Relaxed structures: Hf2TiNb4N7

Shear strain was applied to Hf2TiNb4N7 between [100] and [001]. The strain is the decrease of the right angle between them, in hundredths of a radian. Indices refer to the conventional cell of the ordered crystal (Imm2). Only the atoms relaxed in the strained cells.

Hf2TiNb4N7 (Imm2), +1.12% shear strain between [100] and [001], relaxed in PBEsol (VASP):
{"group": "Cm", "cell": {"a": 22.097, "b": 4.393, "c": 3.086, "beta": 97.38}, "sites": [["Hf", "2a", 0.0005, 0.5, 0.001], ["Hf", "2a", 0.2837, 0.5, 0.2832], ["N", "2a", 0.0012, 0, 0.0008], ["N", "2a", 0.0703, 0.5, 0.5695], ["N", "2a", 0.1481, 0, 0.1479], ["N", "2a", 0.2136, 0.5, 0.713], ["N", "2a", 0.283, 0, 0.2851], ["N", "2a", 0.3536, 0.5, 0.8513], ["N", "2a", 0.4308, 0, 0.4334], ["Nb", "2a", 0.0774, 0, 0.5797], ["Nb", "2a", 0.1419, 0.5, 0.1403], ["Nb", "2a", 0.3595, 0, 0.8636], ["Nb", "2a", 0.4244, 0.5, 0.4209], ["Ti", "2a", 0.2121, 0, 0.7103]]}

Hf2TiNb4N7 (Imm2), +2.25% shear strain between [100] and [001], relaxed in PBEsol (VASP):
{"group": "Cm", "cell": {"a": 22.064, "b": 4.393, "c": 3.086, "beta": 96.75}, "sites": [["Hf", "2a", 0.0005, 0.5, 0.0015], ["Hf", "2a", 0.2837, 0.5, 0.2827], ["N", "2a", 0.0012, 0, 0.0006], ["N", "2a", 0.0703, 0.5, 0.5687], ["N", "2a", 0.1482, 0, 0.1477], ["N", "2a", 0.2135, 0.5, 0.7124], ["N", "2a", 0.2831, 0, 0.2873], ["N", "2a", 0.3536, 0.5, 0.8489], ["N", "2a", 0.4308, 0, 0.4361], ["Nb", "2a", 0.0775, 0, 0.5823], ["Nb", "2a", 0.1418, 0.5, 0.1387], ["Nb", "2a", 0.3596, 0, 0.8678], ["Nb", "2a", 0.4243, 0.5, 0.4172], ["Ti", "2a", 0.2121, 0, 0.7081]]}

Hf2TiNb4N7 (Imm2), +3.38% shear strain between [100] and [001], relaxed in PBEsol (VASP):
{"group": "Cm", "cell": {"a": 22.031, "b": 4.393, "c": 3.086, "beta": 96.11}, "sites": [["Hf", "2a", 0.0005, 0.5, 0.0019], ["Hf", "2a", 0.2837, 0.5, 0.2823], ["N", "2a", 0.0011, 0, 0.0004], ["N", "2a", 0.0703, 0.5, 0.5677], ["N", "2a", 0.1482, 0, 0.1478], ["N", "2a", 0.2135, 0.5, 0.7117], ["N", "2a", 0.2832, 0, 0.2895], ["N", "2a", 0.3535, 0.5, 0.8464], ["N", "2a", 0.4309, 0, 0.4388], ["Nb", "2a", 0.0776, 0, 0.5852], ["Nb", "2a", 0.1418, 0.5, 0.1369], ["Nb", "2a", 0.3597, 0, 0.872], ["Nb", "2a", 0.4241, 0.5, 0.4134], ["Ti", "2a", 0.212, 0, 0.7059]]}
